Relaxed structures: Hf3Se

Films of Hf3Se were cut with (010) or (110) faces. Each has the bulk's composition, and bare surfaces. The in-plane lattice was held at the bulk's, and all atoms relaxed.

The (010) surface of Hf3Se (Cmcm), 10.2 Å film, relaxed in r2SCAN:
16
Lattice="8.7735 0 0 0 3.563 0 0 0 21.9774" pbc="T T F"
Hf 2.193 0 6.659
Hf 4.571 1.781 7.23
Hf 8.59 1.781 7.23
Se 6.58 0 8.084
Se 2.193 1.781 8.721
Hf 0.368 0 9.597
Hf 4.019 0 9.597
Hf 6.58 1.781 10.377
Hf 2.193 1.781 11.601
Hf 4.755 0 12.381
Hf 8.406 0 12.381
Se 6.58 1.781 13.257
Se 2.193 0 13.894
Hf 0.184 1.781 14.747
Hf 4.203 1.781 14.747
Hf 6.58 0 15.318

The (010) surface of Hf3Se (Cmcm), 10.2 Å film, relaxed in PBEsol:
16
Lattice="8.6273 0 0 0 3.5559 0 0 0 21.9774" pbc="T T F"
Hf 2.157 0 6.685
Hf 4.553 1.778 7.242
Hf 8.388 1.778 7.242
Se 6.47 0 8.212
Se 2.157 1.778 8.698
Hf 0.368 0 9.589
Hf 3.946 0 9.589
Hf 6.47 1.778 10.434
Hf 2.157 1.778 11.543
Hf 4.682 0 12.389
Hf 8.259 0 12.389
Se 6.47 1.778 13.279
Se 2.157 0 13.765
Hf 0.239 1.778 14.735
Hf 4.075 1.778 14.735
Hf 6.47 0 15.292

The (110) surface of Hf3Se (Cmcm), 10.1 Å film, relaxed in r2SCAN:
24
Lattice="8.7735 0 0 0 5.4167 0 0 0 22.6812" pbc="T T F"
Hf 2.193 5.094 6.846
Se 6.58 3.242 6.983
Hf 0.337 2.041 7.532
Hf 4.049 2.041 7.532
Hf 4.777 4.807 8.394
Hf 8.383 4.807 8.394
Se 2.193 3.387 8.951
Hf 6.58 1.822 9.428
Hf 2.193 0.622 9.868
Se 6.58 4.455 10.419
Hf 0.338 3.08 10.868
Hf 4.049 3.08 10.868
Hf 4.725 0.471 11.813
Hf 8.436 0.471 11.813
Se 2.193 4.513 12.262
Hf 6.58 2.929 12.813
Hf 2.193 1.729 13.253
Se 6.58 0.164 13.73
Hf 0.391 4.161 14.288
Hf 3.996 4.161 14.288
Hf 4.724 1.511 15.149
Hf 8.436 1.511 15.149
Se 2.193 0.309 15.698
Hf 6.58 3.874 15.835

The (110) surface of Hf3Se (Cmcm), 10.1 Å film, relaxed in PBEsol:
24
Lattice="8.6273 0 0 0 5.3753 0 0 0 22.6812" pbc="T T F"
Hf 2.157 5.062 6.863
Se 6.47 3.21 7.004
Hf 0.34 2.031 7.544
Hf 3.973 2.031 7.544
Hf 4.7 4.767 8.415
Hf 8.241 4.767 8.415
Se 2.157 3.383 8.946
Hf 6.47 1.79 9.453
Hf 2.157 0.631 9.864
Se 6.47 4.39 10.435
Hf 0.35 3.06 10.86
Hf 3.964 3.06 10.86
Hf 4.663 0.464 11.821
Hf 8.278 0.464 11.821
Se 2.157 4.509 12.246
Hf 6.47 2.893 12.817
Hf 2.157 1.734 13.228
Se 6.47 0.141 13.736
Hf 0.387 4.132 14.266
Hf 3.927 4.132 14.266
Hf 4.654 1.493 15.138
Hf 8.287 1.493 15.138
Se 2.157 0.315 15.677
Hf 6.47 3.838 15.818
